Relaxed structures: Mg2GeSiO6

One point defect at a time was put into Mg2GeSiO6: O vacancy (site 2 of 2); Ge-on-Mg antisite (site 2 of 2). The perfect cell has 40 atoms. Its lattice was held, and the atoms relaxed.

A neutral O vacancy (site 2 of 2) in Mg2GeSiO6 (R3), 40-atom cell, relaxed in LDA (VASP):
39
Lattice="4.8214 -2.7836 4.4959 0 5.5672 4.4959 -4.8214 -2.7836 4.4959" pbc="T T T"
Si 0.049 0.022 2.102
O 0.653 -1.291 3.254
O -1.425 0.032 3.259
O 0.757 1.179 3.29
Mg -0.004 2.774 4.148
Mg 2.401 -1.388 4.174
Mg -2.406 -1.407 4.28
Mg -0.003 -0.019 4.842
O -3.328 -2.561 5.707
O 1.501 -2.614 5.7
O -0.894 -1.568 5.702
O 3.9 -1.578 5.712
O 1.812 -0.02 5.695
O -3.008 0.079 5.676
O -0.914 1.548 5.707
O 1.512 2.596 5.683
O -0.592 4.146 5.701
Si -2.478 1.487 6.464
Si -0.022 -2.783 6.586
Si 2.407 1.363 6.582
Ge 2.412 -1.428 6.918
Ge 0 2.778 6.905
Ge -2.273 -1.177 7.194
O 0.682 -4.072 7.741
O -3.798 1.432 7.716
O 0.976 1.445 7.733
O -1.388 -2.789 7.755
O 0.763 -1.588 7.754
O 3.052 0.114 7.752
O -1.645 2.455 7.76
O 3.173 2.571 7.757
Mg -0.006 -0.004 8.669
Mg 0.003 -2.82 9.344
Mg 2.428 1.432 9.335
Mg -2.472 1.463 9.437
O -0.889 -1.221 10.197
O 1.477 -0.093 10.159
O -0.626 1.364 10.184
Ge -0.024 0.015 11.419

A neutral Ge-on-Mg antisite (site 2 of 2) in Mg2GeSiO6 (R3), 40-atom cell, relaxed in LDA (VASP):
{"group": "R3", "cell": {"a": 9.643, "c": 13.488}, "sites": [["Ge", "3a", 0, 0, 0.6342], ["Ge", "3a", 0, 0, 0.8475], ["Ge", "9b", 0.0037, 0.5019, 0.8436], ["Mg", "3a", 0, 0, 0.3591], ["Mg", "9b", 0, 0.5004, 0.641], ["Mg", "9b", 0.1671, 0.3344, 0.6938], ["O", "9b", 0.0011, 0.3132, 0.4206], ["O", "9b", 0.0063, 0.1496, 0.2403], ["O", "9b", 0.0117, 0.6931, 0.578], ["O", "9b", 0.0141, 0.2022, 0.5734], ["O", "9b", 0.0218, 0.8547, 0.0886], ["O", "9b", 0.1479, 0.6678, 0.091], ["O", "9b", 0.1693, 0.1553, 0.7642], ["O", "9b", 0.1764, 0.4859, 0.577], ["Si", "3a", 0, 0, 0.1554], ["Si", "9b", 0.1672, 0.3345, 0.4898]]}
